Relaxed structures: AgLiMnAsTe4

In AgLiMnAsTe4, every Li atom was replaced by Zn or Au. Each began in the structure of AgLiMnAsTe4, and the atoms and the lattice relaxed within its symmetry.

AgLiMnAsTe4 (I-4), spin-polarized, relaxed in r2SCAN (VASP):
{"group": "I-4", "cell": {"a": 6.429, "c": 12.126}, "sites": [["Ag", "2a", 0, 0, 0], ["As", "2b", 0, 0, 0.5], ["Li", "2c", 0, 0.5, 0.25], ["Mn", "2d", 0, 0.5, 0.75], ["Te", "8g", 0.2407, 0.2464, 0.629]]}

AgLiMnAsTe4 (I-4), spin-polarized, relaxed in PBEsol (Quantum ESPRESSO):
{"group": "I-4", "cell": {"a": 6.348, "c": 11.886}, "sites": [["Ag", "2a", 0, 0, 0], ["As", "2b", 0, 0, 0.5], ["Li", "2c", 0, 0.5, 0.25], ["Mn", "2d", 0, 0.5, 0.75], ["Te", "8g", 0.2413, 0.2522, 0.6318]]}

AgLiMnAsTe4 (I-4), spin-polarized, relaxed in BEEF-vdW (VASP):
{"group": "I-4", "cell": {"a": 6.518, "c": 12.193}, "sites": [["Ag", "2a", 0, 0, 0], ["As", "2b", 0, 0, 0.5], ["Li", "2c", 0, 0.5, 0.25], ["Mn", "2d", 0, 0.5, 0.75], ["Te", "8g", 0.2394, 0.2467, 0.6318]]}

AgMnZnAsTe4 (I-4), spin-polarized, relaxed in PBEsol (Quantum ESPRESSO):
{"group": "I-4", "cell": {"a": 6.278, "c": 12.407}, "sites": [["Ag", "2a", 0, 0, 0], ["As", "2b", 0, 0, 0.5], ["Mn", "2d", 0, 0.5, 0.75], ["Te", "8g", 0.2448, 0.2494, 0.1327], ["Zn", "2c", 0, 0.5, 0.25]]}

AgMnZnAsTe4 (I-4), spin-polarized, relaxed in BEEF-vdW (VASP):
{"group": "I-4", "cell": {"a": 6.453, "c": 12.768}, "sites": [["Ag", "2a", 0, 0, 0], ["As", "2b", 0, 0, 0.5], ["Mn", "2d", 0, 0.5, 0.75], ["Te", "8g", 0.2471, 0.7477, 0.3678], ["Zn", "2c", 0, 0.5, 0.25]]}

AgMnAuAsTe4 (I-4), spin-polarized, relaxed in PBEsol (Quantum ESPRESSO):
{"group": "I-4", "cell": {"a": 6.283, "c": 12.266}, "sites": [["Ag", "2a", 0, 0, 0], ["As", "2b", 0, 0, 0.5], ["Au", "2c", 0, 0.5, 0.25], ["Mn", "2d", 0, 0.5, 0.75], ["Te", "8g", 0.2438, 0.2561, 0.6311]]}

AgMnAuAsTe4 (I-4), spin-polarized, relaxed in BEEF-vdW (VASP):
{"group": "I-4", "cell": {"a": 6.469, "c": 12.57}, "sites": [["Ag", "2a", 0, 0, 0], ["As", "2b", 0, 0, 0.5], ["Au", "2c", 0, 0.5, 0.25], ["Mn", "2d", 0, 0.5, 0.75], ["Te", "8g", 0.2404, 0.2522, 0.6303]]}

AgMnZnAsTe4 (I-4), held on the lattice of AgLiMnAsTe4, spin-polarized, relaxed in r2SCAN (VASP):
{"group": "I-4", "cell": {"a": 6.428, "c": 12.127}, "sites": [["Ag", "2a", 0, 0, 0], ["As", "2b", 0, 0, 0.5], ["Mn", "2d", 0, 0.5, 0.75], ["Te", "8g", 0.2433, 0.2534, 0.1319], ["Zn", "2c", 0, 0.5, 0.25]]}

AgMnZnAsTe4 (I-4), held on the lattice of AgLiMnAsTe4, spin-polarized, relaxed in PBEsol (Quantum ESPRESSO):
{"group": "I-4", "cell": {"a": 6.345, "c": 11.898}, "sites": [["Ag", "2a", 0, 0, 0], ["As", "2b", 0, 0, 0.5], ["Mn", "2d", 0, 0.5, 0.75], ["Te", "8g", 0.2447, 0.2493, 0.1331], ["Zn", "2c", 0, 0.5, 0.25]]}

AgMnZnAsTe4 (I-4), held on the lattice of AgLiMnAsTe4, spin-polarized, relaxed in BEEF-vdW (VASP):
{"group": "I-4", "cell": {"a": 6.52, "c": 12.189}, "sites": [["Ag", "2a", 0, 0, 0], ["As", "2b", 0, 0, 0.5], ["Mn", "2d", 0, 0.5, 0.75], ["Te", "8g", 0.2473, 0.2526, 0.1325], ["Zn", "2c", 0, 0.5, 0.25]]}
